Relaxed structures: GaSb

One point defect at a time was put into GaSb: Ga vacancy; Ga-on-Sb antisite; H interstitial. The perfect cell has 36 atoms. Its lattice was held, and the atoms relaxed.

A neutral H interstitial in GaSb (P3m1), 36-atom cell, relaxed in r2SCAN (VASP):
37
Lattice="-6.4849 -3.744 7.1306 0 7.4881 7.1306 -6.4849 3.744 -7.1306" pbc="T T T"
Sb -8.61 2.485 -4.463
Sb -4.263 2.463 -4.509
Sb -6.383 6.189 -4.385
Sb -2.199 1.188 -0.962
Sb -6.529 1.235 -0.933
Sb -8.622 4.955 -0.88
Sb -4.272 4.97 -0.901
Sb -6.434 8.745 -0.88
Sb -11.03 1.384 -0.846
Ga -8.737 2.42 -0.053
Ga -4.349 2.447 -0.05
Ga -6.445 6.225 -0.033
H -2.112 3.723 1.068
Sb -6.399 -1.29 2.645
Sb -8.582 2.472 2.622
Sb -4.255 2.469 2.62
Sb -6.435 6.219 2.638
Sb -2.097 6.206 2.62
Sb -10.774 6.226 2.668
Ga -6.416 1.22 3.511
Ga -8.602 4.973 3.535
Ga -4.267 4.968 3.523
Ga -6.439 8.718 3.535
Ga -10.694 1.19 3.572
Ga -2.1 1.237 3.592
Sb -6.445 1.322 6.169
Sb -8.65 5.049 6.198
Sb -4.29 4.981 6.199
Ga -4.28 2.495 7.135
Ga -8.61 2.555 7.081
Ga -6.459 6.233 7.106
Ga -2.132 6.215 7.135
Ga -10.781 6.368 7.078
Ga -7.334 -0.75 7.507
Ga -8.581 4.958 10.641
Ga -6.438 1.212 10.723
Ga -4.243 4.953 10.79

A neutral H interstitial in GaSb (P3m1), 36-atom cell, relaxed in PBEsol (GPAW):
37
Lattice="-6.4606 -3.73 7.0972 0 7.4601 7.0972 -6.4606 3.73 -7.0972" pbc="T T T"
Sb -4.242 2.443 -4.492
Sb -8.582 2.471 -4.432
Sb -6.338 6.154 -4.37
Sb -2.188 1.174 -0.966
Sb -6.521 1.233 -0.928
Sb -8.588 4.935 -0.872
Sb -4.248 4.947 -0.894
Sb -6.408 8.711 -0.872
Sb -11.06 1.42 -0.814
Ga -8.734 2.406 -0.058
Ga -4.333 2.431 -0.06
Ga -6.414 6.198 -0.034
H -2.164 3.744 1.109
Sb -6.367 -1.29 2.626
Sb -8.537 2.464 2.605
Sb -4.216 2.459 2.595
Sb -6.406 6.193 2.625
Sb -2.077 6.163 2.595
Sb -10.731 6.209 2.665
Ga -6.375 1.214 3.479
Ga -4.244 4.945 3.498
Ga -8.566 4.955 3.518
Ga -6.414 8.683 3.518
Ga -10.629 1.171 3.557
Ga -2.077 1.232 3.576
Sb -6.411 1.319 6.131
Sb -8.628 5.042 6.17
Sb -4.274 4.962 6.163
Ga -8.572 2.548 7.037
Ga -10.751 6.373 7.039
Ga -4.259 2.491 7.108
Ga -6.435 6.209 7.066
Ga -2.127 6.185 7.108
Ga -7.321 -0.739 7.472
Ga -8.539 4.925 10.576
Ga -6.405 1.194 10.673
Ga -4.231 4.937 10.769
